Computed properties of HfZrSiGeO8 (P2)

This crystal was modelled from HfZrTi2O8 (C222; itself made from TiO2 by substitution) by replacing Ti by Si, then replacing 50% of the Si by Ge in an ordered pattern.

Structure relaxed by PBE in a DFT program. Also run on that structure: the hybrid HSE06. Relaxed separately: the machine-learned potential SevenNet-0.

Computing times, on virtual CPUs of a shared Intel Xeon (Granite Rapids) server
Method | k-points | One run
PBE | 6×6×5 | 2 min on 1 CPU
r2SCAN | 6×6×5 | 1.8 min on 6 CPUs
HSE06 | 3×3×3 | 2.1 min on 2 CPUs
SevenNet-0 | n/a | under 1 s on 1 CPU
One run is the wall time to compute the 12-atom cell from scratch, at fixed geometry with those k-points, plus any analysis of its bands, orbitals and charges, which differs between methods.

The crystal is monoclinic (P2). Its primitive cell in POSCAR format:
HfZrSiGeO8
1.0
2.6871 0 5.0291
2.6975 0 -5.0346
0 5.3887 0
O Ge Si Zr Hf
8 1 1 1 1
Direct
0.7781 0.2101 0.4924
0.8138 0.6866 0.7493
0.2219 0.7899 0.4924
0.1862 0.3134 0.7493
0.2893 0.7232 0.0075
0.3226 0.1763 0.2508
0.7107 0.2768 0.0075
0.6774 0.8237 0.2508
0 0.5 0.7491
0.5 0 0.2495
0.5 0.5 0.0051
0 0 0.4963

Hf has 6 O at 2.02 to 2.17 Å; Zr has 6 O at 2.03 to 2.18 Å; Si has 6 O at 1.78 to 1.89 Å.

Band gap (eV): PBE gives 3.26, HSE06 gives 4.93
Formation energy (eV/atom): PBE gives −2.626, SevenNet-0 gives −2.654
Volume per atom (Å³): PBE gives 12.17, SevenNet-0 gives 12.32
Bulk modulus (GPa): PBE gives 178, SevenNet-0 gives 180
Harmonic-mean electron mass (m_e): PBE gives 0.675
Shear modulus (GPa): PBE gives 63, SevenNet-0 gives 49

In PBE the gap is direct; the valence edge is mainly O p; the conduction edge is mainly Ge s, O s and O p.

At 0 K, PBE finds no imaginary vibration at the zone centre. Its PBE energy of mixing from HfZrSi2O8 and HfZrGe2O8 in the C222 structure is +3 meV/atom.